Relaxed structures: W2MoSiC4

One point defect at a time was put into W2MoSiC4: C vacancy (next to 3 Mo and 1 W); C vacancy (next to 1 Mo and 3 Si); Si-on-Mo antisite. The perfect cell has 32 atoms. Its lattice was held, and the atoms relaxed.

A neutral C vacancy (next to 3 Mo and 1 W) in W2MoSiC4 (P3m1), 32-atom cell, relaxed in r2SCAN:
{"group": "P3m1", "cell": {"a": 6.257, "c": 11.44}, "sites": [["C", "1b", "1/3", "2/3", 0.5095], ["C", "1b", "1/3", "2/3", 0.9891], ["C", "1c", "2/3", "1/3", 0.771], ["C", "3d", 0.1657, 0.3315, 0.7685], ["C", "3d", 0.3288, 0.1644, 0.5068], ["C", "3d", 0.3307, 0.1653, 0.995], ["C", "3d", 0.5052, 0.0104, 0.2437], ["Mo", "1b", "1/3", "2/3", 0.1757], ["Mo", "3d", 0.2948, 0.1474, 0.1915], ["Si", "1c", "2/3", "1/3", 0.9491], ["Si", "3d", 0.1652, 0.3304, 0.9446], ["W", "1a", 0, 0, 0.4095], ["W", "1b", "1/3", "2/3", 0.6848], ["W", "3d", 0.0011, 0.5005, 0.4211], ["W", "3d", 0.3349, 0.1674, 0.6837]]}

A neutral C vacancy (next to 3 Mo and 1 W) in W2MoSiC4 (P3m1), 32-atom cell, relaxed in PBEsol:
{"group": "P3m1", "cell": {"a": 6.208, "c": 11.464}, "sites": [["C", "1b", "1/3", "2/3", 0.5098], ["C", "1b", "1/3", "2/3", 0.99], ["C", "1c", "2/3", "1/3", 0.7768], ["C", "3d", 0.164, 0.328, 0.7693], ["C", "3d", 0.3246, 0.1623, 0.5065], ["C", "3d", 0.3302, 0.1651, 0.9978], ["C", "3d", 0.5053, 0.0106, 0.2437], ["Mo", "1b", "1/3", "2/3", 0.174], ["Mo", "3d", 0.2933, 0.1466, 0.1879], ["Si", "1c", "2/3", "1/3", 0.9502], ["Si", "3d", 0.1651, 0.3302, 0.944], ["W", "1a", 0, 0, 0.4095], ["W", "1b", "1/3", "2/3", 0.6842], ["W", "3d", 0.0003, 0.5002, 0.4202], ["W", "3d", 0.3403, 0.1702, 0.6835]]}

A neutral C vacancy (next to 1 Mo and 3 Si) in W2MoSiC4 (P3m1), 32-atom cell, relaxed in r2SCAN:
{"group": "P3m1", "cell": {"a": 6.257, "c": 11.44}, "sites": [["C", "1a", 0, 0, 0.5093], ["C", "1b", "1/3", "2/3", 0.7636], ["C", "1c", "2/3", "1/3", 0.2675], ["C", "3d", 0.0059, 0.5029, 0.9855], ["C", "3d", 0.013, 0.5065, 0.5164], ["C", "3d", 0.1663, 0.3327, 0.2464], ["C", "3d", 0.3158, 0.1579, 0.7793], ["Mo", "1a", 0, 0, 0.1447], ["Mo", "3d", 0.5063, 0.0127, 0.1725], ["Si", "1b", "1/3", "2/3", 0.9342], ["Si", "3d", 0.3298, 0.1649, 0.9547], ["W", "1a", 0, 0, 0.6874], ["W", "1c", "2/3", "1/3", 0.4412], ["W", "3d", 0.1669, 0.3338, 0.4215], ["W", "3d", 0.5084, 0.0168, 0.6913]]}

A neutral C vacancy (next to 1 Mo and 3 Si) in W2MoSiC4 (P3m1), 32-atom cell, relaxed in PBEsol:
{"group": "P3m1", "cell": {"a": 6.208, "c": 11.464}, "sites": [["C", "1a", 0, 0, 0.5089], ["C", "1b", "1/3", "2/3", 0.7648], ["C", "1c", "2/3", "1/3", 0.2668], ["C", "3d", 0.0056, 0.5028, 0.9877], ["C", "3d", 0.0141, 0.507, 0.5165], ["C", "3d", 0.1648, 0.3297, 0.2463], ["C", "3d", 0.3157, 0.1579, 0.7803], ["Mo", "1a", 0, 0, 0.1462], ["Mo", "3d", 0.5057, 0.0114, 0.172], ["Si", "1b", "1/3", "2/3", 0.9351], ["Si", "3d", 0.3278, 0.1639, 0.9531], ["W", "1a", 0, 0, 0.686], ["W", "1c", "2/3", "1/3", 0.4401], ["W", "3d", 0.1669, 0.3337, 0.4207], ["W", "3d", 0.5082, 0.0165, 0.6908]]}

A neutral Si-on-Mo antisite in W2MoSiC4 (P3m1), 32-atom cell, relaxed in r2SCAN:
{"group": "P3m1", "cell": {"a": 6.257, "c": 11.44}, "sites": [["C", "1a", 0, 0, 0.0002], ["C", "1a", 0, 0, 0.4956], ["C", "1b", "1/3", "2/3", 0.7656], ["C", "1c", "2/3", "1/3", 0.2417], ["C", "3d", 0.0009, 0.5004, 0.9931], ["C", "3d", 0.148, 0.296, 0.2445], ["C", "3d", 0.3181, 0.159, 0.7738], ["C", "3d", 0.5027, 0.0054, 0.5138], ["Mo", "3d", 0.0178, 0.5089, 0.1851], ["Si", "1a", 0, 0, 0.166], ["Si", "1b", "1/3", "2/3", 0.9436], ["Si", "3d", 0.3326, 0.1663, 0.9442], ["W", "1a", 0, 0, 0.6785], ["W", "1c", "2/3", "1/3", 0.4214], ["W", "3d", 0.1746, 0.3493, 0.4223], ["W", "3d", 0.506, 0.012, 0.6883]]}

A neutral Si-on-Mo antisite in W2MoSiC4 (P3m1), 32-atom cell, relaxed in PBEsol:
{"group": "P3m1", "cell": {"a": 6.208, "c": 11.464}, "sites": [["C", "1a", 0, 0, 0.4989], ["C", "1a", 0, 0, 0.9993], ["C", "1b", "1/3", "2/3", 0.7723], ["C", "1c", "2/3", "1/3", 0.2375], ["C", "3d", 0.148, 0.2959, 0.2475], ["C", "3d", 0.3311, 0.1656, 0.7732], ["C", "3d", 0.5001, 0.0003, 0.9955], ["C", "3d", 0.5072, 0.0143, 0.5124], ["Mo", "3d", 0.0204, 0.5102, 0.1819], ["Si", "1a", 0, 0, 0.1646], ["Si", "1b", "1/3", "2/3", 0.9461], ["Si", "3d", 0.3335, 0.1668, 0.9435], ["W", "1a", 0, 0, 0.6785], ["W", "1c", "2/3", "1/3", 0.416], ["W", "3d", 0.001, 0.5005, 0.6872], ["W", "3d", 0.1743, 0.3486, 0.424]]}
